Relaxed structures: Mg3Sc3Rh2

In Mg3Sc3Rh2, one Sc atom in 9 was replaced by Lu or Hf. All runs used one cell of 24 atoms, in which the atoms and the lattice relaxed.

Mg3Sc3Rh2 (P-62m), relaxed in r2SCAN (our DFT code):
{"group": "P-62m", "cell": {"a": 7.528, "c": 3.226}, "sites": [["Mg", "3g", 0, 0.768, 0.5], ["Rh", "2d", "1/3", "2/3", 0.5], ["Sc", "3f", 0, 0.4272, 0]]}

Mg3Sc3Rh2 (P-62m), relaxed in PBEsol (our DFT code):
{"group": "P-62m", "cell": {"a": 7.461, "c": 3.209}, "sites": [["Mg", "3g", 0, 0.7667, 0.5], ["Rh", "2d", "1/3", "2/3", 0.5], ["Sc", "3f", 0, 0.4265, 0]]}

Mg3Sc3Rh2 (P-62m), relaxed in BEEF-vdW (VASP):
{"group": "P-62m", "cell": {"a": 7.561, "c": 3.261}, "sites": [["Mg", "3g", 0, 0.7679, 0.5], ["Rh", "2d", "1/3", "2/3", 0.5], ["Sc", "3f", 0, 0.4253, 0]]}

Mg3Sc3Rh2 (P-62m), relaxed in HSE06 (our DFT code):
{"group": "P-62m", "cell": {"a": 7.55, "c": 3.209}, "sites": [["Mg", "3g", 0, 0.2322, 0.5], ["Rh", "2d", "1/3", "2/3", 0.5], ["Sc", "3f", 0, 0.5725, 0]]}

Lu substituting for Sc in Mg3Sc3Rh2 (P-62m), 1 in 9, relaxed in r2SCAN (our DFT code):
{"group": "Amm2", "cell": {"a": 9.737, "b": 13.054, "c": 7.555}, "sites": [["Lu", "2a", 0, 0, 0.4257], ["Mg", "2b", 0.5, 0, 0.7685], ["Mg", "4c", 0.1694, 0, 0.7704], ["Mg", "4e", 0.5, 0.116, 0.1159], ["Mg", "8f", 0.1693, 0.1172, 0.1144], ["Rh", "4e", 0.5, 0.1666, 0.4994], ["Rh", "8f", 0.17, 0.1694, 0.5011], ["Sc", "4c", 0.3352, 0, 0.428], ["Sc", "4d", 0, 0.2137, 0.786], ["Sc", "8f", 0.3345, 0.2134, 0.7861]]}

Lu substituting for Sc in Mg3Sc3Rh2 (P-62m), 1 in 9, relaxed in PBEsol (our DFT code):
{"group": "Amm2", "cell": {"a": 9.701, "b": 12.935, "c": 7.476}, "sites": [["Lu", "2a", 0, 0, 0.4248], ["Mg", "2b", 0.5, 0, 0.7672], ["Mg", "4c", 0.1694, 0, 0.7691], ["Mg", "4e", 0.5, 0.1167, 0.1167], ["Mg", "8f", 0.1691, 0.1178, 0.1152], ["Rh", "4e", 0.5, 0.1665, 0.4994], ["Rh", "8f", 0.1702, 0.1692, 0.501], ["Sc", "4c", 0.3351, 0, 0.4273], ["Sc", "4d", 0, 0.2133, 0.7863], ["Sc", "8f", 0.3346, 0.213, 0.7864]]}

Lu substituting for Sc in Mg3Sc3Rh2 (P-62m), 1 in 9, relaxed in BEEF-vdW (VASP):
{"group": "Amm2", "cell": {"a": 9.878, "b": 13.104, "c": 7.573}, "sites": [["Lu", "2a", 0, 0, 0.4237], ["Mg", "2b", 0.5, 0, 0.7683], ["Mg", "4c", 0.1699, 0, 0.7702], ["Mg", "4e", 0.5, 0.1161, 0.116], ["Mg", "8f", 0.1694, 0.1173, 0.1145], ["Rh", "4e", 0.5, 0.1665, 0.4993], ["Rh", "8f", 0.1705, 0.1696, 0.5013], ["Sc", "4c", 0.3353, 0, 0.426], ["Sc", "4d", 0, 0.2127, 0.787], ["Sc", "8f", 0.3348, 0.2124, 0.787]]}

Lu substituting for Sc in Mg3Sc3Rh2 (P-62m), 1 in 9, relaxed in HSE06 (our DFT code):
{"group": "Amm2", "cell": {"a": 9.691, "b": 13.1, "c": 7.58}, "sites": [["Lu", "2a", 0, 0, 0.4258], ["Mg", "2b", 0.5, 0, 0.7686], ["Mg", "4c", 0.1696, 0, 0.7706], ["Mg", "4e", 0.5, 0.1161, 0.1162], ["Mg", "8f", 0.1694, 0.1175, 0.1142], ["Rh", "4e", 0.5, 0.1668, 0.4996], ["Rh", "8f", 0.1703, 0.1698, 0.5011], ["Sc", "4c", 0.3357, 0, 0.4286], ["Sc", "4d", 0, 0.2138, 0.7856], ["Sc", "8f", 0.3345, 0.2135, 0.7859]]}

Hf substituting for Sc in Mg3Sc3Rh2 (P-62m), 1 in 9, relaxed in r2SCAN (our DFT code):
{"group": "Amm2", "cell": {"a": 9.628, "b": 13.02, "c": 7.571}, "sites": [["Hf", "2a", 0, 0, 0.4321], ["Mg", "2b", 0.5, 0, 0.7675], ["Mg", "4c", 0.1673, 0, 0.7696], ["Mg", "4e", 0.5, 0.1161, 0.1145], ["Mg", "8f", 0.1647, 0.1148, 0.1171], ["Rh", "4e", 0.5, 0.1676, 0.5002], ["Rh", "8f", 0.1653, 0.165, 0.4985], ["Sc", "4c", 0.3331, 0, 0.4277], ["Sc", "4d", 0, 0.2127, 0.7842], ["Sc", "8f", 0.3329, 0.2138, 0.7865]]}

Hf substituting for Sc in Mg3Sc3Rh2 (P-62m), 1 in 9, relaxed in PBEsol (our DFT code):
{"group": "Amm2", "cell": {"a": 9.602, "b": 12.889, "c": 7.496}, "sites": [["Hf", "2a", 0, 0, 0.431], ["Mg", "2b", 0.5, 0, 0.7666], ["Mg", "4c", 0.1671, 0, 0.7683], ["Mg", "4e", 0.5, 0.1169, 0.1159], ["Mg", "8f", 0.1651, 0.1157, 0.1177], ["Rh", "4e", 0.5, 0.1676, 0.4998], ["Rh", "8f", 0.1656, 0.1655, 0.4983], ["Sc", "4c", 0.3332, 0, 0.4275], ["Sc", "4d", 0, 0.2122, 0.7845], ["Sc", "8f", 0.3329, 0.2131, 0.7867]]}

Hf substituting for Sc in Mg3Sc3Rh2 (P-62m), 1 in 9, relaxed in BEEF-vdW (VASP):
{"group": "Amm2", "cell": {"a": 9.747, "b": 13.065, "c": 7.597}, "sites": [["Hf", "2a", 0, 0, 0.4301], ["Mg", "2b", 0.5, 0, 0.7678], ["Mg", "4c", 0.1669, 0, 0.7691], ["Mg", "4e", 0.5, 0.1162, 0.1154], ["Mg", "8f", 0.1648, 0.1151, 0.1172], ["Rh", "4e", 0.5, 0.1677, 0.4998], ["Rh", "8f", 0.1654, 0.1654, 0.4982], ["Sc", "4c", 0.333, 0, 0.4262], ["Sc", "4d", 0, 0.2115, 0.7852], ["Sc", "8f", 0.3328, 0.2124, 0.7874]]}

Hf substituting for Sc in Mg3Sc3Rh2 (P-62m), 1 in 9, relaxed in HSE06 (our DFT code):
{"group": "Amm2", "cell": {"a": 9.573, "b": 13.052, "c": 7.601}, "sites": [["Hf", "2a", 0, 0, 0.4331], ["Mg", "2b", 0.5, 0, 0.7672], ["Mg", "4c", 0.1678, 0, 0.7696], ["Mg", "4e", 0.5, 0.1162, 0.1138], ["Mg", "8f", 0.1644, 0.1146, 0.1172], ["Rh", "4e", 0.5, 0.1674, 0.5001], ["Rh", "8f", 0.1653, 0.1656, 0.4989], ["Sc", "4c", 0.3331, 0, 0.428], ["Sc", "4d", 0, 0.2129, 0.784], ["Sc", "8f", 0.3331, 0.2141, 0.7862]]}
